Relaxed structures: Y8Sb3Te4S

In Y8Sb3Te4S, one Sb atom in 6 was replaced by Mn, Ge or Sn. All runs used one cell of 32 atoms, in which the atoms and the lattice relaxed.

Y8Sb3Te4S (R-3m), relaxed in r2SCAN:
{"group": "R-3m", "cell": {"a": 8.618, "c": 21.335}, "sites": [["S", "3b", 0, 0, 0.5], ["Sb", "9d", 0, 0.5, 0.5], ["Te", "3a", 0, 0, 0], ["Te", "9e", 0, 0.5, 0], ["Y", "6c", 0, 0, 0.2461], ["Y", "18h", 0.0183, 0.5092, 0.2421]]}

Y8Sb3Te4S (R-3m), relaxed in PBEsol:
{"group": "R-3m", "cell": {"a": 8.505, "c": 21.001}, "sites": [["S", "3b", 0, 0, 0.5], ["Sb", "9d", 0, 0.5, 0.5], ["Te", "3a", 0, 0, 0], ["Te", "9e", 0, 0.5, 0], ["Y", "6c", 0, 0, 0.2469], ["Y", "18h", 0.0204, 0.5102, 0.2424]]}

Y8Sb3Te4S (R-3m), relaxed in r2SCAN+rVV10:
{"group": "R-3m", "cell": {"a": 8.584, "c": 21.233}, "sites": [["S", "3b", 0, 0, 0.5], ["Sb", "9d", 0, 0.5, 0.5], ["Te", "3a", 0, 0, 0], ["Te", "9e", 0, 0.5, 0], ["Y", "6c", 0, 0, 0.2463], ["Y", "18h", 0.0183, 0.5092, 0.2423]]}

Mn substituting for Sb in Y8Sb3Te4S (R-3m), 1 in 6, relaxed in r2SCAN:
{"group": "C2/m", "cell": {"a": 14.884, "b": 8.582, "c": 15.103, "beta": 109.13}, "sites": [["Mn", "2d", 0, 0.5, 0.5], ["S", "2b", 0, 0.5, 0], ["S", "2c", 0, 0, 0.5], ["Sb", "2a", 0, 0, 0], ["Sb", "4e", 0.25, 0.25, 0], ["Sb", "4f", 0.25, 0.25, 0.5], ["Te", "4i", 0.2458, 0, 0.2465], ["Te", "4i", 0.2488, 0, 0.7438], ["Te", "8j", 0.0006, 0.2495, 0.2488], ["Y", "4i", 0.104, 0.5, 0.3992], ["Y", "4i", 0.1217, 0.5, 0.886], ["Y", "4i", 0.1229, 0, 0.3867], ["Y", "4i", 0.129, 0, 0.8788], ["Y", "8j", 0.1089, 0.2703, 0.6071], ["Y", "8j", 0.12, 0.2626, 0.1158]]}

Mn substituting for Sb in Y8Sb3Te4S (R-3m), 1 in 6, relaxed in PBEsol:
{"group": "C2/m", "cell": {"a": 14.657, "b": 8.439, "c": 14.863, "beta": 109.12}, "sites": [["Mn", "2d", 0, 0.5, 0.5], ["S", "2b", 0, 0.5, 0], ["S", "2c", 0, 0, 0.5], ["Sb", "2a", 0, 0, 0], ["Sb", "4e", 0.25, 0.25, 0], ["Sb", "4f", 0.25, 0.25, 0.5], ["Te", "4i", 0.2469, 0, 0.2472], ["Te", "4i", 0.2478, 0, 0.7397], ["Te", "8j", 0.0003, 0.2491, 0.2489], ["Y", "4i", 0.1082, 0.5, 0.3938], ["Y", "4i", 0.1199, 0.5, 0.8854], ["Y", "4i", 0.1213, 0, 0.3857], ["Y", "4i", 0.1288, 0, 0.8779], ["Y", "8j", 0.1081, 0.2695, 0.6068], ["Y", "8j", 0.1192, 0.2652, 0.116]]}

Mn substituting for Sb in Y8Sb3Te4S (R-3m), 1 in 6, relaxed in r2SCAN+rVV10:
{"group": "C2/m", "cell": {"a": 14.813, "b": 8.541, "c": 15.028, "beta": 109.11}, "sites": [["Mn", "2d", 0, 0.5, 0.5], ["S", "2b", 0, 0.5, 0], ["S", "2c", 0, 0, 0.5], ["Sb", "2a", 0, 0, 0], ["Sb", "4e", 0.25, 0.25, 0], ["Sb", "4f", 0.25, 0.25, 0.5], ["Te", "4i", 0.2461, 0, 0.2468], ["Te", "4i", 0.2487, 0, 0.7424], ["Te", "8j", 0.0005, 0.2494, 0.2488], ["Y", "4i", 0.105, 0.5, 0.3978], ["Y", "4i", 0.1215, 0.5, 0.8857], ["Y", "4i", 0.1227, 0, 0.3863], ["Y", "4i", 0.1289, 0, 0.8784], ["Y", "8j", 0.1089, 0.2697, 0.6072], ["Y", "8j", 0.12, 0.2629, 0.1161]]}

Ge substituting for Sb in Y8Sb3Te4S (R-3m), 1 in 6, relaxed in r2SCAN:
{"group": "C2/m", "cell": {"a": 14.898, "b": 8.568, "c": 15.051, "beta": 109.14}, "sites": [["Ge", "2d", 0, 0.5, 0.5], ["S", "2b", 0, 0.5, 0], ["S", "2c", 0, 0, 0.5], ["Sb", "2a", 0, 0, 0], ["Sb", "4e", 0.25, 0.25, 0], ["Sb", "4f", 0.25, 0.25, 0.5], ["Te", "4i", 0.2483, 0, 0.7445], ["Te", "4i", 0.249, 0, 0.2491], ["Te", "8j", 0.0001, 0.2495, 0.2501], ["Y", "4i", 0.1196, 0.5, 0.8864], ["Y", "4i", 0.1201, 0.5, 0.3863], ["Y", "4i", 0.1211, 0, 0.3872], ["Y", "4i", 0.1276, 0, 0.8799], ["Y", "8j", 0.113, 0.2542, 0.6098], ["Y", "8j", 0.1172, 0.2644, 0.114]]}

Ge substituting for Sb in Y8Sb3Te4S (R-3m), 1 in 6, relaxed in PBEsol:
{"group": "C2/m", "cell": {"a": 14.704, "b": 8.445, "c": 14.822, "beta": 109.14}, "sites": [["Ge", "2d", 0, 0.5, 0.5], ["S", "2b", 0, 0.5, 0], ["S", "2c", 0, 0, 0.5], ["Sb", "2a", 0, 0, 0], ["Sb", "4e", 0.25, 0.25, 0], ["Sb", "4f", 0.25, 0.25, 0.5], ["Te", "4i", 0.2481, 0, 0.7436], ["Te", "4i", 0.2488, 0, 0.2488], ["Te", "8j", 0.0001, 0.2494, 0.2502], ["Y", "4i", 0.1182, 0.5, 0.8858], ["Y", "4i", 0.1198, 0, 0.3866], ["Y", "4i", 0.1201, 0.5, 0.3849], ["Y", "4i", 0.1274, 0, 0.8786], ["Y", "8j", 0.1131, 0.2519, 0.6106], ["Y", "8j", 0.1168, 0.2666, 0.1145]]}

Ge substituting for Sb in Y8Sb3Te4S (R-3m), 1 in 6, relaxed in r2SCAN+rVV10:
{"group": "C2/m", "cell": {"a": 14.838, "b": 8.531, "c": 14.98, "beta": 109.14}, "sites": [["Ge", "2d", 0, 0.5, 0.5], ["S", "2b", 0, 0.5, 0], ["S", "2c", 0, 0, 0.5], ["Sb", "2a", 0, 0, 0], ["Sb", "4e", 0.25, 0.25, 0], ["Sb", "4f", 0.25, 0.25, 0.5], ["Te", "4i", 0.2482, 0, 0.7442], ["Te", "4i", 0.249, 0, 0.2491], ["Te", "8j", 0.0001, 0.2494, 0.2501], ["Y", "4i", 0.1195, 0.5, 0.886], ["Y", "4i", 0.1202, 0.5, 0.3858], ["Y", "4i", 0.1209, 0, 0.3869], ["Y", "4i", 0.1275, 0, 0.8795], ["Y", "8j", 0.1131, 0.2537, 0.6101], ["Y", "8j", 0.1173, 0.2645, 0.1144]]}

Sn substituting for Sb in Y8Sb3Te4S (R-3m), 1 in 6, relaxed in r2SCAN:
{"group": "C2/m", "cell": {"a": 14.946, "b": 8.616, "c": 15.081, "beta": 109.24}, "sites": [["S", "2b", 0, 0.5, 0], ["S", "2c", 0, 0, 0.5], ["Sb", "2a", 0, 0, 0], ["Sb", "4e", 0.25, 0.25, 0], ["Sb", "4f", 0.25, 0.25, 0.5], ["Sn", "2d", 0, 0.5, 0.5], ["Te", "4i", 0.2488, 0, 0.2486], ["Te", "4i", 0.2497, 0, 0.7492], ["Te", "8j", 0.0001, 0.2492, 0.7504], ["Y", "4i", 0.1196, 0.5, 0.8869], ["Y", "4i", 0.1211, 0, 0.3866], ["Y", "4i", 0.1254, 0.5, 0.3811], ["Y", "4i", 0.1271, 0, 0.8811], ["Y", "8j", 0.1164, 0.2639, 0.113], ["Y", "8j", 0.1174, 0.2429, 0.6141]]}

Sn substituting for Sb in Y8Sb3Te4S (R-3m), 1 in 6, relaxed in PBEsol:
{"group": "C2/m", "cell": {"a": 14.744, "b": 8.497, "c": 14.853, "beta": 109.26}, "sites": [["S", "2b", 0, 0.5, 0], ["S", "2c", 0, 0, 0.5], ["Sb", "2a", 0, 0, 0], ["Sb", "4e", 0.25, 0.25, 0], ["Sb", "4f", 0.25, 0.25, 0.5], ["Sn", "2d", 0, 0.5, 0.5], ["Te", "4i", 0.2488, 0, 0.2486], ["Te", "4i", 0.2497, 0, 0.7492], ["Te", "8j", 0, 0.2493, 0.7502], ["Y", "4i", 0.1183, 0.5, 0.8863], ["Y", "4i", 0.1198, 0, 0.386], ["Y", "4i", 0.1254, 0.5, 0.3797], ["Y", "4i", 0.1267, 0, 0.8798], ["Y", "8j", 0.116, 0.2657, 0.1136], ["Y", "8j", 0.1172, 0.2404, 0.6147]]}

Sn substituting for Sb in Y8Sb3Te4S (R-3m), 1 in 6, relaxed in r2SCAN+rVV10:
{"group": "C2/m", "cell": {"a": 14.884, "b": 8.58, "c": 15.013, "beta": 109.25}, "sites": [["S", "2b", 0, 0.5, 0], ["S", "2c", 0, 0, 0.5], ["Sb", "2a", 0, 0, 0], ["Sb", "4e", 0.25, 0.25, 0], ["Sb", "4f", 0.25, 0.25, 0.5], ["Sn", "2d", 0, 0.5, 0.5], ["Te", "4i", 0.2488, 0, 0.2486], ["Te", "4i", 0.2497, 0, 0.7492], ["Te", "8j", 0.0001, 0.2493, 0.7503], ["Y", "4i", 0.1195, 0.5, 0.8865], ["Y", "4i", 0.1209, 0, 0.3863], ["Y", "4i", 0.1254, 0.5, 0.3807], ["Y", "4i", 0.127, 0, 0.8807], ["Y", "8j", 0.1166, 0.2638, 0.1134], ["Y", "8j", 0.1174, 0.2426, 0.6144]]}
